Crystal record: Ag4AlGa (Pmm2)

Ag4AlGa was built from Ag2Al (Pmmn) by making a 1 + 1 superlattice of Al and Ga (010) planes.

How was it computed?
VASP relaxed the cell in r2SCAN, with PBE PAW potentials (Al, Ga_d, Ag), a 450 eV cutoff, Gaussian smearing of 0.1 eV. A copy was also relaxed with PBEsol (VASP) and the machine-learned potential PET-OMat-S.

Computing times, on virtual CPUs of a shared AMD EPYC server
Method | k-points | One run
r2SCAN (VASP) | 13×10×5 | 4.4 min on 2 CPUs
PBEsol (VASP) | 13×10×5 | 3 min on 1 CPU
MGGAC (VASP) | 13×10×5 | 3 min on 2 CPUs
revTPSS (VASP) | 13×10×5 | 4.3 min on 2 CPUs
PET-OMat-S | n/a | under 1 s on 1 CPU
One run is the wall time to compute the 6-atom cell from scratch, at fixed geometry with those k-points, plus any analysis of its bands, orbitals and charges, which differs between methods.

Optical values are for the mean permittivity over polarisations, from direct transitions, broadened by 0.1 eV or more, and lack excitons, local fields and phonons. They have a k-mesh of their own (22×16×8), which can leave them a few per cent off. Free electrons have Gaussian fillings of 0.2 eV here, and an assumed damping of 0.1 eV. In tests on known metals, the reflectance of orange or red light was typically 5 points off, but up to 30 in coloured ones such as copper and gold. In tests on known crystals, the index and extinction at 193 nm were typically 0.1 off, and at times 0.6.

Where are the atoms?
data_Ag4AlGa
_symmetry_space_group_name_H-M 'Pmm2'
_symmetry_Int_Tables_number 25
_cell_length_a 2.985
_cell_length_b 3.986
_cell_length_c 8.489
_cell_angle_alpha 90
_cell_angle_beta 90
_cell_angle_gamma 90
loop_
_atom_site_label
_atom_site_fract_x
_atom_site_fract_y
_atom_site_fract_z
Ga1 0 0 0.4146
Al1 0.5 0.5 0.5877
Ag1 0 0 0.0845
Ag2 0.5 0.5 0.9138
Ag3 0 0 0.7369
Ag4 0.5 0.5 0.2625

What is known of its stability?
At 0 K, PET-OMat-S finds no imaginary vibration in a supercell of 48 atoms.

What does the calculation predict?
Property | Method and value
Formation energy (eV/atom) | r2SCAN gives −0.004, PBEsol gives −0.054, PET-OMat-S gives −0.036
Volume per atom (Å³) | r2SCAN gives 16.83, PBEsol gives 16.40, PET-OMat-S gives 17.42
Reflectance at 589 nm (%) | r2SCAN gives 72.8, PBEsol gives 74.6
Refractive index at 589 nm | r2SCAN gives 2.05, PBEsol gives 1.79
Extinction coefficient at 193 nm | r2SCAN gives 1.60, PBEsol gives 1.63
Bulk modulus (GPa) | PET-OMat-S gives 80

It has no band gap in r2SCAN, and the states at the Fermi level are mainly Ag d and Ag p.